Relaxed structures: Cu2CdSnO4

Biaxial strain was applied to Cu2CdSnO4 in the (10-10) plane. Positive strain is tensile. The atoms and the rest of the lattice relaxed, so that the only stress is the imposed one.

Cu2CdSnO4 (P312), +1% biaxial strain in the (10-10) plane, relaxed in PBEsol:
{"group": "C2", "cell": {"a": 5.807, "b": 9.852, "c": 11.703, "beta": 90.0}, "sites": [["Cd", "2a", 0, 0.001, 0], ["Cd", "2a", 0, 0.3327, 0], ["Cd", "2b", 0, 0.9998, 0.5], ["Cu", "4c", 0.1337, 0.5126, 0.2496], ["Cu", "4c", 0.1637, 0.8112, 0.2497], ["Cu", "4c", 0.2042, 0.1763, 0.2498], ["O", "4c", 0.1376, 0.5005, 0.4085], ["O", "4c", 0.1529, 0.514, 0.0963], ["O", "4c", 0.153, 0.8196, 0.0964], ["O", "4c", 0.1814, 0.8188, 0.4086], ["O", "4c", 0.1837, 0.1801, 0.4087], ["O", "4c", 0.198, 0.1669, 0.0965], ["Sn", "2a", 0, 0.6669, 0], ["Sn", "2b", 0, 0.3327, 0.5], ["Sn", "2b", 0, 0.667, 0.5]]}

Cu2CdSnO4 (P312), +2% biaxial strain in the (10-10) plane, relaxed in PBEsol:
{"group": "C2", "cell": {"a": 5.865, "b": 9.751, "c": 11.819, "beta": 90.0}, "sites": [["Cd", "2a", 0, 0.0018, 0], ["Cd", "2a", 0, 0.332, 0], ["Cd", "2b", 0, 0.9998, 0.5], ["Cu", "4c", 0.1314, 0.5129, 0.2493], ["Cu", "4c", 0.1633, 0.8108, 0.2495], ["Cu", "4c", 0.2075, 0.1764, 0.2497], ["O", "4c", 0.1361, 0.5004, 0.4079], ["O", "4c", 0.1528, 0.5137, 0.0968], ["O", "4c", 0.1533, 0.82, 0.0969], ["O", "4c", 0.1826, 0.8187, 0.4081], ["O", "4c", 0.1858, 0.18, 0.4083], ["O", "4c", 0.2008, 0.1671, 0.097], ["Sn", "2a", 0, 0.667, 0], ["Sn", "2b", 0, 0.3321, 0.5], ["Sn", "2b", 0, 0.6673, 0.5]]}

Cu2CdSnO4 (P312), +3% biaxial strain in the (10-10) plane, relaxed in PBEsol:
{"group": "C2", "cell": {"a": 5.922, "b": 9.659, "c": 11.935, "beta": 90.0}, "sites": [["Cd", "2a", 0, 0.0025, 0], ["Cd", "2a", 0, 0.3312, 0], ["Cd", "2b", 0, 0.9998, 0.5], ["Cu", "4c", 0.1287, 0.5132, 0.2489], ["Cu", "4c", 0.1625, 0.8103, 0.2493], ["Cu", "4c", 0.2107, 0.1766, 0.2495], ["O", "4c", 0.1342, 0.5004, 0.4073], ["O", "4c", 0.1521, 0.5134, 0.0972], ["O", "4c", 0.1533, 0.8203, 0.0973], ["O", "4c", 0.1835, 0.8186, 0.4077], ["O", "4c", 0.1877, 0.1799, 0.4079], ["O", "4c", 0.2033, 0.1673, 0.0974], ["Sn", "2a", 0, 0.6671, 0], ["Sn", "2b", 0, 0.3316, 0.5], ["Sn", "2b", 0, 0.6677, 0.5]]}

Cu2CdSnO4 (P312), +3% biaxial strain in the (10-10) plane, other dimensions held, relaxed in PBEsol:
{"group": "C2", "cell": {"a": 5.922, "b": 9.959, "c": 11.935, "beta": 90.0}, "sites": [["Cd", "2a", 0, 0.0011, 0], ["Cd", "2a", 0, 0.3325, 0], ["Cd", "2b", 0, 0.9999, 0.5], ["Cu", "4c", 0.1288, 0.5149, 0.2491], ["Cu", "4c", 0.1608, 0.8085, 0.2494], ["Cu", "4c", 0.2093, 0.1766, 0.2493], ["O", "4c", 0.1338, 0.5011, 0.4079], ["O", "4c", 0.1501, 0.5148, 0.0967], ["O", "4c", 0.1515, 0.8185, 0.0968], ["O", "4c", 0.1811, 0.8176, 0.4083], ["O", "4c", 0.1859, 0.1807, 0.4083], ["O", "4c", 0.2007, 0.1672, 0.0966], ["Sn", "2a", 0, 0.6669, 0], ["Sn", "2b", 0, 0.3326, 0.5], ["Sn", "2b", 0, 0.6671, 0.5]]}
